Relaxed structures: Mg4La2AuAg

The Ag and Au atoms of Mg4La2AuAg were arranged in different patterns on the sites that they share. All patterns used one cell of 24 atoms with 6 of these sites, and the atoms and the lattice relaxed.

Mg4La2AuAg (Amm2), Amm2 order with 67% unlike pairs, relaxed in r2SCAN (VASP):
{"group": "Amm2", "cell": {"a": 8.158, "b": 4.625, "c": 10.564}, "sites": [["Ag", "2a", 0, 0, 0.7113], ["Au", "2b", 0.5, 0, 0.1695], ["La", "2a", 0, 0, 0.9982], ["La", "2b", 0.5, 0, 0.8815], ["Mg", "4c", 0.1968, 0, 0.29], ["Mg", "4c", 0.3081, 0, 0.5914]]}

Mg4La2AuAg (Amm2), Amm2 order with 67% unlike pairs, relaxed in PBEsol (VASP):
{"group": "Amm2", "cell": {"a": 8.086, "b": 4.562, "c": 10.477}, "sites": [["Ag", "2a", 0, 0, 0.7125], ["Au", "2b", 0.5, 0, 0.1683], ["La", "2a", 0, 0, 0.0003], ["La", "2b", 0.5, 0, 0.8795], ["Mg", "4c", 0.1962, 0, 0.2924], ["Mg", "4c", 0.3075, 0, 0.589]]}

Mg4La2AuAg (Pm), relaxed in PBEsol (VASP):
{"group": "Pm", "cell": {"a": 8.621, "b": 8.081, "c": 8.623, "beta": 105.1}, "sites": [["Ag", "1a", 0.2863, 0, 0.2867], ["Ag", "1a", 0.6199, 0, 0.9537], ["Ag", "1b", 0.8338, 0.5, 0.8329], ["Au", "1a", 0.956, 0, 0.6216], ["Au", "1b", 0.1644, 0.5, 0.4983], ["Au", "1b", 0.4973, 0.5, 0.1646], ["La", "1a", 0.33, 0, 0.6664], ["La", "1a", 0.669, 0, 0.3366], ["La", "1a", 0.9987, 0, 0.9946], ["La", "1b", 0.1235, 0.5, 0.1247], ["La", "1b", 0.4512, 0.5, 0.7874], ["La", "1b", 0.7863, 0.5, 0.4491], ["Mg", "2c", 0.0404, 0.1947, 0.3754], ["Mg", "2c", 0.0783, 0.3056, 0.7426], ["Mg", "2c", 0.3748, 0.196, 0.042], ["Mg", "2c", 0.4119, 0.3073, 0.4124], ["Mg", "2c", 0.708, 0.1941, 0.7058], ["Mg", "2c", 0.7438, 0.306, 0.0789]]}

Mg4La2AuAg (Amm2), Amm2 order with 44% unlike pairs, relaxed in PBEsol (VASP):
{"group": "Amm2", "cell": {"a": 8.082, "b": 13.686, "c": 10.484}, "sites": [["Ag", "2b", 0.5, 0, 0.1664], ["Ag", "4d", 0, 0.1673, 0.1201], ["Au", "2a", 0, 0, 0.6216], ["Au", "4e", 0.5, 0.1659, 0.6647], ["La", "2a", 0, 0, 0.3346], ["La", "2b", 0.5, 0, 0.4559], ["La", "4d", 0, 0.164, 0.8315], ["La", "4e", 0.5, 0.1691, 0.9527], ["Mg", "4c", 0.1956, 0, 0.0409], ["Mg", "4c", 0.3068, 0, 0.7444], ["Mg", "8f", 0.1947, 0.1654, 0.5412], ["Mg", "8f", 0.306, 0.1681, 0.2448]]}
